Relaxed structures: IrAl3

Films of IrAl3 with (11-20) faces were cut to different thicknesses. Each has the bulk's composition, and bare surfaces. Indices refer to the conventional cell of the ordered crystal (R-3m). On the cubic axes of the simpler crystal in which Al and Ir aren't told apart, (11-20) is of the type {110}. The in-plane lattice was held at the bulk's, and all atoms relaxed.

The (11-20) surface of IrAl3 (R-3m), 4.3 Å film, relaxed in r2SCAN (VASP):
12
Lattice="8.5594 -0.0001 0 -0.9675 4.8898 0 0 0 15.8804" pbc="T T F"
Al 4.28 0 6.517
Al 1.706 1.146 6.477
Al 5.886 3.744 6.477
Ir -0.484 2.445 6.553
Ir 0 0 7.94
Al 6.385 1.294 7.94
Al 3.796 2.445 7.94
Al 1.207 3.595 7.94
Ir -0.484 2.445 9.328
Al 4.28 0 9.364
Al 1.706 1.146 9.403
Al 5.886 3.744 9.403

The (11-20) surface of IrAl3 (R-3m), 4.3 Å film, relaxed in PBEsol (VASP):
12
Lattice="8.5676 0 0 -0.9684 4.8941 0 0 0 15.8804" pbc="T T F"
Al 4.284 0 6.5
Al 1.692 1.151 6.459
Al 5.907 3.743 6.459
Ir -0.484 2.447 6.574
Ir 0 0 7.94
Al 6.381 1.28 7.94
Al 3.8 2.447 7.94
Al 1.218 3.614 7.94
Ir -0.484 2.447 9.307
Al 4.284 0 9.38
Al 1.692 1.151 9.421
Al 5.907 3.743 9.421

The (11-20) surface of IrAl3 (R-3m), 5.8 Å film, relaxed in r2SCAN (VASP):
16
Lattice="8.5594 -0.0001 0 -0.9675 4.8898 0 0 0 17.3206" pbc="T T F"
Al 4.28 0 6.521
Al 1.686 1.148 6.474
Al 5.906 3.742 6.474
Ir -0.484 2.445 6.629
Ir 0 0 7.897
Al 6.347 1.253 7.884
Al 3.796 2.445 7.906
Al 1.245 3.637 7.884
Al 4.28 0 9.415
Al 1.729 1.192 9.436
Ir -0.484 2.445 9.424
Al 5.863 3.698 9.436
Ir 0 0 10.692
Al 6.389 1.297 10.847
Al 3.796 2.445 10.8
Al 1.202 3.593 10.847

The (11-20) surface of IrAl3 (R-3m), 5.8 Å film, relaxed in PBEsol (VASP):
16
Lattice="8.5676 0 0 -0.9684 4.8941 0 0 0 17.3206" pbc="T T F"
Al 1.663 1.151 6.439
Al 5.936 3.743 6.439
Al 4.284 0 6.489
Ir -0.484 2.447 6.662
Ir 0 0 7.904
Al 6.343 1.237 7.888
Al 3.8 2.447 7.884
Al 1.256 3.658 7.888
Al 4.284 0 9.436
Al 1.74 1.21 9.433
Ir -0.484 2.447 9.417
Al 5.859 3.684 9.433
Ir 0 0 10.658
Al 3.8 2.447 10.831
Al 6.42 1.296 10.881
Al 1.179 3.598 10.881

The (11-20) surface of IrAl3 (R-3m), 7.2 Å film, relaxed in r2SCAN (VASP):
20
Lattice="8.5594 -0.0001 0 -0.9675 4.8898 0 0 0 18.7608" pbc="T T F"
Al 1.698 1.168 6.51
Al 5.894 3.722 6.51
Al 4.28 0 6.602
Ir -0.484 2.445 6.63
Ir 0 0 7.94
Al 6.347 1.257 7.894
Al 3.796 2.445 7.907
Al 1.245 3.632 7.894
Al 4.28 0 9.38
Al 1.764 1.225 9.38
Ir -0.484 2.445 9.38
Al 5.828 3.665 9.38
Ir 0 0 10.82
Al 6.347 1.257 10.867
Al 3.796 2.445 10.853
Al 1.245 3.632 10.867
Ir -0.484 2.445 12.131
Al 4.28 0 12.158
Al 1.698 1.168 12.251
Al 5.894 3.722 12.251

The (11-20) surface of IrAl3 (R-3m), 7.2 Å film, relaxed in PBEsol (VASP):
20
Lattice="8.5676 0 0 -0.9684 4.8941 0 0 0 18.7608" pbc="T T F"
Al 1.671 1.162 6.47
Al 5.929 3.732 6.47
Al 4.284 0 6.57
Ir -0.484 2.447 6.653
Al 6.349 1.25 7.895
Al 3.8 2.447 7.873
Al 1.25 3.644 7.895
Ir 0 0 7.957
Al 4.284 0 9.38
Al 1.768 1.235 9.38
Ir -0.484 2.447 9.38
Al 5.832 3.66 9.38
Ir 0 0 10.804
Al 6.349 1.25 10.865
Al 3.8 2.447 10.887
Al 1.25 3.644 10.865
Ir -0.484 2.447 12.108
Al 4.284 0 12.191
Al 1.671 1.162 12.291
Al 5.929 3.732 12.291

The (11-20) surface of IrAl3 (R-3m), 8.6 Å film, relaxed in r2SCAN (VASP):
24
Lattice="8.5594 -0.0001 0 -0.9675 4.8898 0 0 0 20.201" pbc="T T F"
Al 1.679 1.175 6.504
Al 5.913 3.715 6.504
Al 4.28 0 6.603
Ir -0.484 2.445 6.651
Ir 0 0 7.945
Al 6.348 1.252 7.892
Al 3.796 2.445 7.861
Al 1.244 3.638 7.892
Al 4.28 0 9.399
Al 1.761 1.213 9.379
Ir -0.484 2.445 9.421
Al 5.831 3.676 9.379
Ir 0 0 10.781
Al 6.315 1.231 10.822
Al 3.796 2.445 10.802
Al 1.277 3.658 10.822
Al 4.28 0 12.34
Al 1.728 1.193 12.309
Ir -0.484 2.445 12.256
Al 5.864 3.697 12.309
Ir 0 0 13.55
Al 3.796 2.445 13.598
Al 6.397 1.27 13.697
Al 1.195 3.619 13.697

The (11-20) surface of IrAl3 (R-3m), 8.6 Å film, relaxed in PBEsol (VASP):
24
Lattice="8.5676 0 0 -0.9684 4.8941 0 0 0 20.201" pbc="T T F"
Al 1.655 1.172 6.467
Al 5.944 3.722 6.467
Al 4.284 0 6.567
Ir -0.484 2.447 6.683
Al 3.8 2.447 7.821
Al 6.348 1.243 7.897
Al 1.251 3.651 7.897
Ir 0 0 7.954
Al 4.284 0 9.395
Al 1.762 1.223 9.369
Ir -0.484 2.447 9.435
Al 5.837 3.671 9.369
Ir 0 0 10.766
Al 6.321 1.224 10.832
Al 3.8 2.447 10.806
Al 1.278 3.671 10.832
Ir -0.484 2.447 12.247
Al 1.735 1.204 12.304
Al 5.864 3.69 12.304
Al 4.284 0 12.38
Ir 0 0 13.518
Al 3.8 2.447 13.634
Al 6.428 1.275 13.734
Al 1.171 3.619 13.734
